Relaxed structures: Bi2Te3

In Bi2Te3, one Bi atom in 14 was replaced by Sc, Se or Ta. All runs used one cell of 35 atoms, in which the atoms and the lattice relaxed.

Sc substituting for Bi in Bi2Te3 (R-3m), 1 in 14, relaxed in r2SCAN+rVV10:
{"group": "R3", "cell": {"a": 11.575, "c": 31.565}, "sites": [["Bi", "3a", 0, 0, 0.8882], ["Bi", "9b", 0.0489, 0.2404, 0.3513], ["Bi", "9b", 0.0491, 0.2393, 0.5544], ["Bi", "9b", 0.1427, 0.7166, 0.6847], ["Bi", "9b", 0.1442, 0.7153, 0.8882], ["Sc", "3a", 0, 0, 0.677], ["Te", "3a", 0, 0, 0.0718], ["Te", "3a", 0, 0, 0.2858], ["Te", "3a", 0, 0, 0.4999], ["Te", "9b", 0.044, 0.2214, 0.7338], ["Te", "9b", 0.0451, 0.237, 0.1672], ["Te", "9b", 0.0484, 0.2385, 0.9525], ["Te", "9b", 0.1425, 0.7141, 0.5001], ["Te", "9b", 0.1431, 0.7151, 0.072], ["Te", "9b", 0.151, 0.7124, 0.2881]]}

Sc substituting for Bi in Bi2Te3 (R-3m), 1 in 14, relaxed in rVV10:
{"group": "R3", "cell": {"a": 11.817, "c": 31.255}, "sites": [["Bi", "3a", 0, 0, 0.2561], ["Bi", "9b", 0.0479, 0.8102, 0.9229], ["Bi", "9b", 0.0502, 0.8093, 0.1233], ["Bi", "9b", 0.142, 0.4259, 0.4567], ["Bi", "9b", 0.1426, 0.4269, 0.2568], ["Sc", "3a", 0, 0, 0.4647], ["Te", "3a", 0, 0, 0.0681], ["Te", "3a", 0, 0, 0.6458], ["Te", "3a", 0, 0, 0.8568], ["Te", "9b", 0.0455, 0.8187, 0.5211], ["Te", "9b", 0.0471, 0.809, 0.3123], ["Te", "9b", 0.049, 0.8101, 0.7346], ["Te", "9b", 0.1413, 0.43, 0.6453], ["Te", "9b", 0.1435, 0.428, 0.8568], ["Te", "9b", 0.1576, 0.4473, 0.0732]]}

Se substituting for Bi in Bi2Te3 (R-3m), 1 in 14, relaxed in r2SCAN+rVV10:
35
Lattice="-8.7791 -7.6057 0.0006 -10.9756 3.8048 -0.0001 4.3909 -5.0711 -10.4443" pbc="T T T"
Te -4.404 -5.068 -10.439
Bi -8.818 -10.162 -8.476
Bi -4.409 -10.101 -8.481
Bi -2.234 -6.38 -8.47
Bi -6.626 -6.289 -8.472
Bi -8.763 -2.544 -8.474
Bi -4.351 -2.534 -8.479
Se -10.989 -6.339 -7.456
Te 2.185 -3.8 -6.758
Te -4.423 -7.598 -6.743
Te -6.584 -3.785 -6.743
Te -2.205 -3.818 -6.744
Te -13.237 -7.64 -6.634
Te -8.725 -7.642 -6.627
Te -10.995 -3.718 -6.626
Te -6.61 -8.885 -3.754
Te -13.182 -5.058 -3.762
Te -8.786 -5.073 -3.764
Te -4.403 -5.068 -3.783
Te -10.969 -1.266 -3.758
Te -2.213 -1.268 -3.763
Te -6.602 -1.245 -3.758
Bi -6.583 -6.369 -2.083
Bi -10.988 -6.335 -2.061
Bi -13.161 -2.5 -2.087
Bi -4.438 -2.527 -2.087
Bi -8.678 -2.59 -1.996
Bi -11.094 1.203 -1.991
Bi -6.604 1.399 -1.992
Te -15.381 -3.752 -0.007
Te -10.979 -3.801 -0.011
Te -6.555 -3.817 -0.009
Te -13.223 -0.023 -0.006
Te -4.406 0.01 -0.012
Te -0.02 -0.003 -0.012

Se substituting for Bi in Bi2Te3 (R-3m), 1 in 14, relaxed in rVV10:
35
Lattice="-8.9938 -7.7896 -0.0008 -11.2401 3.8923 -0.0018 4.494 -5.1908 -10.2806" pbc="T T T"
Te -2.212 -9.107 -10.267
Te -11.263 -9.028 -10.269
Te -9.055 -5.223 -10.268
Te -4.512 -5.191 -10.271
Bi -9.034 -10.393 -8.278
Bi -4.509 -10.355 -8.276
Bi -2.286 -6.526 -8.28
Bi -6.781 -6.448 -8.283
Bi -8.987 -2.609 -8.276
Bi -4.468 -2.595 -8.282
Se -11.255 -6.49 -7.524
Te -4.526 -7.784 -6.538
Te -6.752 -3.881 -6.539
Te -2.258 -3.903 -6.538
Te -9.008 0.003 -6.546
Te -13.517 -7.815 -6.447
Te -8.985 -7.778 -6.447
Te -11.271 -3.869 -6.444
Te -6.828 -9.086 -3.812
Te -13.515 -5.184 -3.777
Te -8.994 -5.184 -3.777
Te -4.511 -5.19 -3.799
Te -11.218 -1.355 -3.814
Te -2.262 -1.31 -3.776
Te -6.726 -1.236 -3.814
Bi -11.255 -6.489 -2.065
Bi -6.751 -6.515 -2.091
Bi -13.484 -2.575 -2.092
Bi -4.537 -2.588 -2.092
Bi -8.882 -2.647 -2.012
Bi -11.361 1.218 -2.012
Bi -6.775 1.434 -2.013
Te -11.221 -3.891 -0.016
Te -4.528 0.032 -0.015
Te -0.029 -0.027 -0.016

Ta substituting for Bi in Bi2Te3 (R-3m), 1 in 14, spin-polarized, relaxed in r2SCAN+rVV10:
{"group": "R3", "cell": {"a": 11.583, "c": 31.324}, "sites": [["Bi", "3a", 0, 0, 0.1737], ["Bi", "9b", 0.0484, 0.2382, 0.6372], ["Bi", "9b", 0.0501, 0.2393, 0.84], ["Bi", "9b", 0.143, 0.7146, 0.9705], ["Bi", "9b", 0.1433, 0.7149, 0.1735], ["Ta", "3a", 0, 0, 0.9641], ["Te", "3a", 0, 0, 0.3586], ["Te", "3a", 0, 0, 0.5715], ["Te", "3a", 0, 0, 0.7851], ["Te", "9b", 0.0425, 0.2125, 0.0175], ["Te", "9b", 0.0428, 0.2361, 0.4527], ["Te", "9b", 0.0486, 0.2391, 0.2382], ["Te", "9b", 0.1429, 0.714, 0.7851], ["Te", "9b", 0.1435, 0.7163, 0.3583], ["Te", "9b", 0.1566, 0.7106, 0.576]]}

Ta substituting for Bi in Bi2Te3 (R-3m), 1 in 14, spin-polarized, relaxed in rVV10:
{"group": "R3", "cell": {"a": 11.876, "c": 30.892}, "sites": [["Bi", "3a", 0, 0, 0.8868], ["Bi", "9b", 0.0495, 0.2387, 0.3529], ["Bi", "9b", 0.0496, 0.2398, 0.5523], ["Bi", "9b", 0.1419, 0.7134, 0.6861], ["Bi", "9b", 0.1433, 0.7148, 0.8862], ["Ta", "3a", 0, 0, 0.6799], ["Te", "3a", 0, 0, 0.0751], ["Te", "3a", 0, 0, 0.2866], ["Te", "3a", 0, 0, 0.4968], ["Te", "9b", 0.042, 0.2353, 0.1641], ["Te", "9b", 0.042, 0.2097, 0.7343], ["Te", "9b", 0.0498, 0.2397, 0.9529], ["Te", "9b", 0.1428, 0.7136, 0.497], ["Te", "9b", 0.1447, 0.7176, 0.0752], ["Te", "9b", 0.1587, 0.7098, 0.2906]]}
